Computed properties of Li3BiSe4 (Cmmm)

This crystal was modelled from Ag3BiSe4 (C2/m) by replacing Ag by Li.

The geometry is from PBEsol (VASP, 520 eV cutoff) under symmetry constraints. Single-point runs followed with the hybrid HSE06 (VASP). Values from the machine-learned potential PET-OMAD-S follow a separate relaxation.

Computing times, on virtual CPUs of a shared Intel Xeon server
Method | k-points | One run
PBEsol (VASP) | 6×6×9 | 2.1 min on 1 CPU
HSE06 (VASP) | 6×6×8 | 15 min on 16 CPUs
PET-OMAD-S | n/a | under 1 s on 1 CPU
One run is the wall time to compute the 8-atom cell from scratch, at fixed geometry with those k-points, plus any analysis of its bands, orbitals and charges, which differs between methods. HSE06 (VASP) takes its exact exchange from every second k-point along each axis.

The cell's proportions changed by 40% as it relaxed. A machine-learned potential finds that this structure, once disturbed, distorts and gains at least 76 meV per atom. HSE06 tends to make a metal's bands too wide and its moments too large, so a GGA is often nearer to measurement. The density of states is a broadened average over interpolated bands, and can be 20% or more from the value at the Fermi level itself.

{"space_group": "Cmmm (No. 65)", "abc_angstrom": [6.318, 11.135, 4.634], "angles": [90, 90, 90], "sites": [["Se", "4h", 0.2238, 0, 0.5], ["Se", "4i", 0, 0.2417, 0], ["Li", "2a", 0, 0, 0], ["Li", "4f", 0.25, 0.25, 0.5], ["Bi", "2b", 0, 0.5, 0]]}

Formation energy (eV/atom): PBEsol gives −0.681, PET-OMAD-S gives −0.695
Volume per atom (Å³): PBEsol gives 20.37, PET-OMAD-S gives 20.27
Bulk modulus (GPa): PET-OMAD-S gives 47
Density of states at E_F (states/eV per atom): PBEsol gives 0.24, HSE06 gives 0.17

It has no band gap in PBEsol, and the states at the Fermi level are mainly Se p. It has none in HSE06 either.

At 0 K, PET-OMAD-S finds it unstable, with imaginary vibration in a supercell of 64 atoms (down to 113i cm⁻¹).